Relaxed structures: NbW3S2Se6

One point defect at a time was put into NbW3S2Se6: Se vacancy (site 5 of 6); W vacancy (site 1 of 3). The perfect cell has 36 atoms. Its lattice was held, and the atoms relaxed.

A neutral Se vacancy (site 5 of 6) in NbW3S2Se6 (P3m1), 36-atom cell, relaxed in r2SCAN+D3(BJ) (VASP):
{"group": "P31m", "cell": {"a": 5.723, "c": 25.621}, "sites": [["Nb", "1a", 0, 0, 0.1241], ["Nb", "2b", "1/3", "2/3", 0.124], ["S", "1a", 0, 0, 0.8114], ["S", "2b", "1/3", "2/3", 0.8116], ["S", "3c", 0, 0.3334, 0.5648], ["Se", "1a", 0, 0, 0.3132], ["Se", "1a", 0, 0, 0.443], ["Se", "2b", "1/3", "2/3", 0.3132], ["Se", "2b", "1/3", "2/3", 0.443], ["Se", "2b", "1/3", "2/3", 0.9351], ["Se", "3c", 0, 0.333, 0.0569], ["Se", "3c", 0, 0.3332, 0.6888], ["Se", "3c", 0, 0.3335, 0.1909], ["W", "1a", 0, 0, 0.6234], ["W", "2b", "1/3", "2/3", 0.6234], ["W", "3c", 0, 0.3256, 0.8699], ["W", "3c", 0, 0.3333, 0.3781]]}

A neutral Se vacancy (site 5 of 6) in NbW3S2Se6 (P3m1), 36-atom cell, relaxed in rev-vdW-DF2 (VASP):
{"group": "P31m", "cell": {"a": 5.719, "c": 25.639}, "sites": [["Nb", "1a", 0, 0, 0.1245], ["Nb", "2b", "1/3", "2/3", 0.1244], ["S", "1a", 0, 0, 0.81], ["S", "2b", "1/3", "2/3", 0.8108], ["S", "3c", 0, 0.3334, 0.5642], ["Se", "1a", 0, 0, 0.3123], ["Se", "1a", 0, 0, 0.4439], ["Se", "2b", "1/3", "2/3", 0.3123], ["Se", "2b", "1/3", "2/3", 0.4439], ["Se", "2b", "1/3", "2/3", 0.9356], ["Se", "3c", 0, 0.333, 0.0564], ["Se", "3c", 0, 0.3332, 0.6896], ["Se", "3c", 0, 0.3335, 0.192], ["W", "1a", 0, 0, 0.6233], ["W", "2b", "1/3", "2/3", 0.6234], ["W", "3c", 0, 0.3252, 0.8695], ["W", "3c", 0, 0.3333, 0.3781]]}

A neutral W vacancy (site 1 of 3) in NbW3S2Se6 (P3m1), 36-atom cell, relaxed in r2SCAN+D3(BJ) (VASP):
{"group": "P31m", "cell": {"a": 5.723, "c": 25.621}, "sites": [["Nb", "3c", 0, 0.6665, 0.1254], ["S", "1a", 0, 0, 0.5641], ["S", "2b", "1/3", "2/3", 0.564], ["S", "3c", 0, 0.6667, 0.8109], ["Se", "1a", 0, 0, 0.0583], ["Se", "1a", 0, 0, 0.1922], ["Se", "1a", 0, 0, 0.688], ["Se", "2b", "1/3", "2/3", 0.0583], ["Se", "2b", "1/3", "2/3", 0.1923], ["Se", "2b", "1/3", "2/3", 0.6881], ["Se", "3c", 0, 0.6614, 0.3138], ["Se", "3c", 0, 0.6619, 0.4418], ["Se", "3c", 0, 0.6667, 0.935], ["W", "1a", 0, 0, 0.8696], ["W", "2b", "1/3", "2/3", 0.3779], ["W", "2b", "1/3", "2/3", 0.8696], ["W", "3c", 0, 0.6663, 0.6226]]}

A neutral W vacancy (site 1 of 3) in NbW3S2Se6 (P3m1), 36-atom cell, relaxed in rev-vdW-DF2 (VASP):
{"group": "P31m", "cell": {"a": 5.719, "c": 25.639}, "sites": [["Nb", "3c", 0, 0.6657, 0.1258], ["S", "1a", 0, 0, 0.5634], ["S", "2b", "1/3", "2/3", 0.5632], ["S", "3c", 0, 0.6667, 0.8103], ["Se", "1a", 0, 0, 0.058], ["Se", "1a", 0, 0, 0.1931], ["Se", "1a", 0, 0, 0.6887], ["Se", "2b", "1/3", "2/3", 0.0577], ["Se", "2b", "1/3", "2/3", 0.1937], ["Se", "2b", "1/3", "2/3", 0.6888], ["Se", "3c", 0, 0.6667, 0.9358], ["Se", "3c", 0, 0.6676, 0.3129], ["Se", "3c", 0, 0.668, 0.4421], ["W", "1a", 0, 0, 0.8695], ["W", "2b", "1/3", "2/3", 0.3774], ["W", "2b", "1/3", "2/3", 0.8695], ["W", "3c", 0, 0.6662, 0.6224]]}
